Relaxed structures: LaYGe3

Films of LaYGe3 with (001) faces were cut to different thicknesses. Each has the bulk's composition, and bare surfaces. Indices refer to the conventional cell of the ordered crystal (Cmcm). The in-plane lattice was held at the bulk's, and all atoms relaxed.

LaYGe3 (Cmcm), relaxed in PBEsol:
{"group": "Cmcm", "cell": {"a": 4.265, "b": 26.589, "c": 4.015}, "sites": [["Ge", "4c", 0, 0.3135, 0.25], ["Ge", "4c", 0, 0.3752, 0.75], ["Ge", "4c", 0, 0.4725, 0.75], ["La", "4c", 0, 0.0736, 0.75], ["Y", "4c", 0, 0.2039, 0.25]]}

The (001) surface of LaYGe3 (Cmcm), 4.0 Å film, relaxed in r2SCAN:
10
Lattice="13.6332 -0.0274 0 -0.6934 4.32 0 0 0 15.0092" pbc="T T F"
Ge 2.903 2.683 6.317
Ge 0.217 2.252 6.364
Y 5.345 0.859 6.576
Ge 8.558 1.375 6.601
La 11.054 3.991 6.76
La 1.885 0.304 8.249
Ge 4.381 2.92 8.409
Y 7.594 3.436 8.434
Ge 12.723 2.044 8.645
Ge 10.036 1.612 8.692

The (001) surface of LaYGe3 (Cmcm), 4.0 Å film, relaxed in PBEsol:
10
Lattice="13.4608 0.0008 0 -0.6759 4.211 0 0 0 15.0092" pbc="T T F"
Ge 2.856 2.62 6.314
Ge 0.21 2.195 6.36
Y 5.299 0.852 6.565
Ge 8.473 1.361 6.586
La 10.906 3.912 6.747
La 1.878 0.303 8.263
Ge 4.312 2.853 8.423
Y 7.485 3.363 8.444
Ge 12.574 2.02 8.65
Ge 9.928 1.595 8.695

The (001) surface of LaYGe3 (Cmcm), 6.0 Å film, relaxed in r2SCAN:
15
Lattice="13.6332 -0.0274 0 -0.6934 4.32 0 0 0 17.0183" pbc="T T F"
Ge 0.184 2.247 6.298
Ge 8.812 1.417 6.383
Ge 2.903 2.684 6.376
La 10.988 3.982 6.455
Y 5.175 0.833 6.553
La 1.862 0.301 8.509
Ge 10.051 1.616 8.509
Ge 12.682 2.038 8.509
Ge 4.441 2.931 8.509
Y 7.617 3.441 8.509
Y 5.175 0.833 10.465
Ge 8.812 1.417 10.636
Ge 2.903 2.684 10.642
La 10.988 3.982 10.563
Ge 0.184 2.247 10.72

The (001) surface of LaYGe3 (Cmcm), 6.0 Å film, relaxed in PBEsol:
15
Lattice="13.4608 0.0008 0 -0.6759 4.211 0 0 0 17.0183" pbc="T T F"
Ge 0.197 2.193 6.29
Ge 8.657 1.392 6.387
Ge 2.864 2.622 6.371
La 10.846 3.903 6.478
Y 5.223 0.841 6.563
La 1.879 0.304 8.509
Ge 9.92 1.594 8.509
Ge 12.525 2.013 8.509
Ge 4.315 2.855 8.509
Y 7.459 3.359 8.509
Y 5.223 0.841 10.455
La 10.846 3.903 10.54
Ge 8.657 1.392 10.631
Ge 2.864 2.622 10.648
Ge 0.197 2.194 10.728

The (001) surface of LaYGe3 (Cmcm), 8.0 Å film, relaxed in r2SCAN:
20
Lattice="13.6332 -0.0274 0 -0.6934 4.32 0 0 0 19.0275" pbc="T T F"
Ge 0.41 2.285 6.25
Ge 3.221 2.736 6.272
Y 5.508 0.887 6.507
Ge 8.974 1.444 6.511
La 11.05 3.992 6.541
La 2.088 0.338 8.208
Ge 12.788 2.056 8.38
Ge 4.711 2.975 8.392
Y 7.656 3.448 8.475
Ge 10.165 1.635 8.692
Ge 2.774 2.664 10.335
Y 5.283 0.851 10.553
Ge 8.228 1.324 10.636
Ge 0.151 2.243 10.647
La 10.851 3.96 10.82
La 1.889 0.306 12.487
Ge 3.965 2.855 12.516
Y 7.431 3.411 12.521
Ge 9.718 1.563 12.756
Ge 12.529 2.014 12.777

The (001) surface of LaYGe3 (Cmcm), 8.0 Å film, relaxed in PBEsol:
20
Lattice="13.4608 0.0008 0 -0.6759 4.211 0 0 0 19.0275" pbc="T T F"
Ge 0.384 2.225 6.249
Ge 3.046 2.652 6.332
Ge 8.768 1.41 6.439
La 10.915 3.915 6.519
Y 5.398 0.869 6.553
La 2.008 0.325 8.353
Ge 12.582 2.022 8.397
Ge 4.556 2.894 8.44
Y 7.5 3.367 8.468
Ge 9.992 1.607 8.59
Ge 2.792 2.611 10.438
Y 5.284 0.851 10.559
Ge 8.228 1.324 10.588
Ge 0.202 2.195 10.63
La 10.776 3.892 10.675
La 1.869 0.303 12.508
Y 7.386 3.348 12.474
Ge 4.016 2.807 12.588
Ge 9.738 1.566 12.695
Ge 12.4 1.993 12.779
